Relaxed structures: Ba2SrGe6

In Ba2SrGe6, one Sr atom in 4 was replaced by K, La or Ta. All runs used one cell of 36 atoms, in which the atoms and the lattice relaxed.

Ba2SrGe6 (Immm), relaxed in HSE06:
{"group": "Immm", "cell": {"a": 4.762, "b": 7.06, "c": 16.424}, "sites": [["Ba", "4i", 0, 0, 0.3233], ["Ge", "4g", 0, 0.327, 0], ["Ge", "8l", 0, 0.174, 0.1321], ["Sr", "2b", 0, 0.5, 0.5]]}

K substituting for Sr in Ba2SrGe6 (Immm), 1 in 4, relaxed in r2SCAN:
{"group": "Fmmm", "cell": {"a": 9.671, "b": 14.027, "c": 32.743}, "sites": [["Ba", "16m", 0, 0.2378, 0.4128], ["Ba", "16n", 0.2454, 0, 0.1616], ["Ge", "16m", 0, 0.0868, 0.2486], ["Ge", "16m", 0, 0.1594, 0.3156], ["Ge", "16m", 0, 0.166, 0.183], ["Ge", "16o", 0.2445, 0.1631, 0.5], ["Ge", "32p", 0.2259, 0.0881, 0.0662], ["K", "4b", 0, 0, 0.5], ["Sr", "4a", 0, 0, 0], ["Sr", "8f", 0.25, 0.25, 0.25]]}

K substituting for Sr in Ba2SrGe6 (Immm), 1 in 4, relaxed in PBEsol:
{"group": "Fmmm", "cell": {"a": 9.455, "b": 14.025, "c": 31.97}, "sites": [["Ba", "16m", 0, 0.2348, 0.4148], ["Ba", "16n", 0.2457, 0, 0.1635], ["Ge", "16m", 0, 0.0871, 0.2481], ["Ge", "16m", 0, 0.159, 0.3171], ["Ge", "16m", 0, 0.1667, 0.1805], ["Ge", "16o", 0.2432, 0.1627, 0.5], ["Ge", "32p", 0.2195, 0.0883, 0.0681], ["K", "4b", 0, 0, 0.5], ["Sr", "4a", 0, 0, 0], ["Sr", "8f", 0.25, 0.25, 0.25]]}

K substituting for Sr in Ba2SrGe6 (Immm), 1 in 4, relaxed in HSE06:
{"group": "Fmmm", "cell": {"a": 9.679, "b": 14.012, "c": 32.875}, "sites": [["Ba", "16m", 0, 0.2365, 0.412], ["Ba", "16n", 0.245, 0, 0.1609], ["Ge", "16m", 0, 0.0869, 0.2483], ["Ge", "16m", 0, 0.1586, 0.3153], ["Ge", "16m", 0, 0.166, 0.183], ["Ge", "16o", 0.2456, 0.1629, 0.5], ["Ge", "32p", 0.2235, 0.0884, 0.0661], ["K", "4b", 0, 0, 0.5], ["Sr", "4a", 0, 0, 0], ["Sr", "8f", 0.25, 0.25, 0.25]]}

La substituting for Sr in Ba2SrGe6 (Immm), 1 in 4, relaxed in r2SCAN:
{"group": "Fmmm", "cell": {"a": 9.501, "b": 14.149, "c": 32.547}, "sites": [["Ba", "16m", 0, 0.2406, 0.0871], ["Ba", "16n", 0.2472, 0, 0.3368], ["Ge", "16m", 0, 0.0864, 0.2507], ["Ge", "16m", 0, 0.1618, 0.1839], ["Ge", "16m", 0, 0.1653, 0.3169], ["Ge", "16o", 0.2236, 0.1645, 0], ["Ge", "32p", 0.2273, 0.0859, 0.4343], ["La", "4b", 0, 0, 0.5], ["Sr", "4a", 0, 0, 0], ["Sr", "8f", 0.25, 0.25, 0.25]]}

La substituting for Sr in Ba2SrGe6 (Immm), 1 in 4, relaxed in PBEsol:
{"group": "Fmmm", "cell": {"a": 9.266, "b": 14.161, "c": 31.838}, "sites": [["Ba", "16m", 0, 0.2389, 0.0853], ["Ba", "16n", 0.2477, 0, 0.3352], ["Ge", "16m", 0, 0.0865, 0.251], ["Ge", "16m", 0, 0.1618, 0.1824], ["Ge", "16m", 0, 0.1656, 0.3189], ["Ge", "16o", 0.2246, 0.164, 0], ["Ge", "32p", 0.2234, 0.0862, 0.4325], ["La", "4b", 0, 0, 0.5], ["Sr", "4a", 0, 0, 0], ["Sr", "8f", 0.25, 0.25, 0.25]]}

La substituting for Sr in Ba2SrGe6 (Immm), 1 in 4, relaxed in HSE06:
{"group": "Fmmm", "cell": {"a": 9.479, "b": 14.149, "c": 32.619}, "sites": [["Ba", "16m", 0, 0.2396, 0.0876], ["Ba", "16n", 0.247, 0, 0.3369], ["Ge", "16m", 0, 0.0864, 0.2509], ["Ge", "16m", 0, 0.1614, 0.184], ["Ge", "16m", 0, 0.1654, 0.3169], ["Ge", "16o", 0.2242, 0.1643, 0], ["Ge", "32p", 0.2255, 0.0861, 0.4343], ["La", "4b", 0, 0, 0.5], ["Sr", "4a", 0, 0, 0], ["Sr", "8f", 0.25, 0.25, 0.25]]}

Ta substituting for Sr in Ba2SrGe6 (Immm), 1 in 4, relaxed in r2SCAN:
36
Lattice="4.753 7.1758 0 -4.6986 7.1421 0 4.7258 0.0169 15.898" pbc="T T T"
Ge 0.159 2.788 -0.001
Ge -0.671 5.129 -0.001
Ta 2.127 6.327 -0.001
Sr -2.841 7.297 -0.001
Ge -0.253 9.338 -0.001
Ge -0.457 11.897 -0.001
Ge 3.481 8.237 1.351
Ge 0.971 8.3 1.902
Ge 0.549 5.847 2.05
Ge 4.548 6.121 2.094
Ba 2.581 3.415 2.675
Ba 2.407 11.189 2.663
Ba 0.174 7.165 5.205
Ba 4.771 7.143 5.265
Ge 2.501 9.587 5.75
Ge 2.417 2.296 5.806
Ge 2.455 4.754 5.755
Ge 2.534 12.038 5.839
Ge 2.421 5.939 7.881
Ge 2.52 8.405 7.892
Sr 0.125 10.735 7.931
Ge 2.493 1.246 8.004
Sr 0.098 3.576 7.965
Ge 2.448 13.098 8.014
Ge 2.473 2.428 10.146
Ge 2.507 4.879 10.056
Ge 2.444 9.455 10.089
Ge 2.482 11.913 10.14
Ba 0.045 7.126 10.63
Ba 4.9 7.182 10.69
Ba 2.38 4.03 13.233
Ba 2.608 10.573 13.221
Ge 5.275 5.864 13.845
Ge 4.575 13.28 13.802
Ge 5.696 8.317 13.994
Ge 8.206 8.254 14.544

Ta substituting for Sr in Ba2SrGe6 (Immm), 1 in 4, relaxed in PBEsol:
36
Lattice="4.6275 7.1761 0 -4.5916 7.1537 0 4.6096 0.0112 15.5567" pbc="T T T"
Ge 0.284 2.839 -0.001
Ge -0.584 5.168 -0.001
Ta 2.15 6.318 -0.001
Sr -2.749 7.29 -0.001
Ge -0.183 9.321 -0.001
Ge -0.343 11.879 -0.001
Ge 3.489 8.253 1.34
Ge 1.01 8.277 1.917
Ge 0.605 5.824 2.084
Ge 4.422 6.079 2.096
Ba 2.546 3.354 2.571
Ba 2.375 11.177 2.562
Ba 0.079 7.186 5.137
Ba 4.602 7.167 5.175
Ge 2.294 2.318 5.644
Ge 2.306 4.78 5.556
Ge 2.356 9.602 5.566
Ge 2.392 12.056 5.675
Ge 2.313 5.957 7.7
Ge 2.382 8.426 7.714
Ge 2.364 1.261 7.84
Sr 0.027 3.598 7.798
Sr 0.045 10.763 7.756
Ge 2.331 13.122 7.854
Ge 2.374 4.891 9.879
Ge 2.312 9.483 9.91
Ge 2.338 2.438 9.988
Ge 2.324 11.945 9.998
Ba -0.008 7.156 10.38
Ba 4.689 7.197 10.417
Ba 2.357 4.012 12.992
Ba 2.564 10.519 12.983
Ge 5.215 5.835 13.471
Ge 4.44 13.244 13.458
Ge 5.62 8.288 13.637
Ge 8.098 8.265 14.214

Ta substituting for Sr in Ba2SrGe6 (Immm), 1 in 4, relaxed in HSE06:
36
Lattice="4.7614 7.1513 0 -4.7182 7.1251 0 4.7398 0.0131 15.9179" pbc="T T T"
Ge 0.145 2.859 -0.001
Ge -0.708 5.203 -0.001
Ta 2.128 6.296 -0.001
Sr -2.937 7.314 -0.001
Ge -0.258 9.277 -0.001
Ge -0.478 11.846 -0.001
Ge 3.478 8.234 1.335
Ge 0.991 8.272 1.911
Ge 0.583 5.799 2.055
Ge 4.515 6.099 2.097
Ba 2.62 3.385 2.688
Ba 2.414 11.182 2.658
Ba 0.175 7.137 5.203
Ba 4.778 7.109 5.269
Ge 2.504 9.548 5.747
Ge 2.429 2.269 5.816
Ge 2.446 4.732 5.759
Ge 2.533 12.004 5.843
Ge 2.442 5.909 7.887
Ge 2.509 8.375 7.892
Sr 0.118 10.696 7.939
Ge 2.488 1.237 8.023
Sr 0.096 3.558 7.976
Ge 2.463 13.048 8.028
Ge 2.511 4.865 10.072
Ge 2.451 9.407 10.099
Ge 2.483 2.41 10.168
Ge 2.467 11.87 10.156
Ba 0.038 7.096 10.646
Ba 4.915 7.15 10.712
Ba 2.641 10.523 13.227
Ba 2.392 4.044 13.257
Ge 4.537 13.237 13.819
Ge 5.323 5.812 13.861
Ge 5.731 8.286 14.005
Ge 8.218 8.247 14.581
